Computed properties of Be3MnAu3Hg (R3)

The starting structure is that of AuBe (P2_13), with 1/4 of the Be replaced by Mn and 1/4 of the Au replaced by Hg in one ordered arrangement.

We optimised the atoms and lattice with plane-wave PBEsol in VASP, keeping the symmetry. For comparison we relaxed it with the machine-learned potential PET-OMat-S.

Computing times, on virtual CPUs of a shared server
Method | k-points | One run
PBEsol (VASP) | 5×5×5 | 3.5 min on 8 CPUs
PET-OMat-S | n/a | under 1 s on 1 CPU
One run is the wall time to compute the 16-atom cell from scratch, at fixed geometry with those k-points, plus any analysis of its bands, orbitals and charges, which differs between methods.

The density of states is a broadened average over interpolated bands, and can be 20% or more from the value at the Fermi level itself. The formation energy's elemental references include antiferromagnetic fcc Mn. Bulk Be3MnAu3Hg was computed with one antiparallel order, which can lower its symmetry. At its relaxed geometry under PBEsol, the parallel order ends about 55 meV per magnetic atom higher, and no other order was tried.

Trigonal, R3 (No. 146, hexagonal axes), with a = 7.081 Å, c = 7.729 Å
Be 9b (0.0099, 0.3300, 0.104)
Mn 3a (0, 0, 0.634)
Au 9b (0.6441, 0.0820, 0.258)
Hg 3a (0, 0, 0.281)

Property | Method and value
Formation energy (eV/atom) | PBEsol gives 0.028, PET-OMat-S gives 0.030
Volume per atom (Å³) | PBEsol gives 13.98, PET-OMat-S gives 14.64
Density of states within 0.4 eV of E_F (states/eV per atom) | PBEsol gives 0.33

It has no band gap in PBEsol.

At 0 K, PET-OMat-S finds almost no stiffness against one strain. In PBEsol it is unstable against its elements.